Crystal record: HgGeSe2 (Pmn21)

The starting structure is that of InS (Pnnm), with In replaced by equal parts of Hg and Ge and S replaced by Se in one ordered arrangement.

Method
PBEsol: plane-wave DFT (GPAW), gave the structure
HSE06: hybrid DFT (VASP), at the PBEsol geometry
LAK: meta-GGA DFT (VASP), at the PBEsol geometry

Computing times, on virtual CPUs of a shared server
Method | k-points | One run
PBEsol (GPAW) | 6×5×2 | 1.9 min on 2 CPUs
LAK (VASP) | 6×5×2 | not given
HSE06 (VASP) | 4×3×1 | not given
One run is the wall time to compute the 8-atom cell from scratch, at fixed geometry with those k-points, plus any analysis of its bands, orbitals and charges, which differs between methods.

Spin-orbit coupling is left out of the properties listed below, though the crystal holds Hg. In PBEsol, the valence edge lies off the points of symmetry and was only roughly located, which at times puts the hole mass 10% or more off. A review of the runs doubts the band gap from PBEsol (GPAW), LAK (VASP) and HSE06 (VASP), as the k-points may have missed a band edge, or a crossing of bands.

Properties
Band gap (eV): PBEsol gives 0.31, HSE06 gives 1.01, LAK gives 0.72
Formation energy (eV/atom): PBEsol gives −0.165
Volume per atom (Å³): PBEsol gives 23.38
Harmonic-mean electron mass (m_e): PBEsol gives 0.178, LAK gives 0.208
Harmonic-mean hole mass (m_e): PBEsol gives 0.27, LAK gives 0.42
Highest TO phonon at Γ (cm⁻¹): PBEsol gives 253

In PBEsol the gap is indirect; the valence edge is mainly Se p; the conduction edge is mainly Hg s and Se p. With 8×7×3 k-points in place of 6×5×2, PBEsol gives a band gap of 0.18 eV. Local-orbital PBE in the program CP2K disagrees on the volume per atom, giving 26.76 Å³. Local-orbital PBEsol in the program SIESTA has no result, as it relaxes the parent to another structure. The machine-learned potential PET-OMat-S has no result, as it relaxes the parent to another structure.

Stability
At 0 K, PBEsol finds no imaginary vibration at the zone centre.

Structure
The crystal is orthorhombic (Pmn21). Its primitive cell in POSCAR format:
HgGeSe2
1.0
3.9213 0 0
0 4.5202 0
0 0 10.5545
Ge Se Hg
2 4 2
Direct
0.5 0.1141 0.6212
0 0.8859 0.1212
0.5 0.2433 0.8443
0.5 0.2323 0.1388
0 0.7677 0.6388
0 0.7567 0.3443
0.5 0.3462 0.3958
0 0.6538 0.8958

Hg has 1 Ge at 2.60 and 3 Se at 2.75 to 2.76 Å.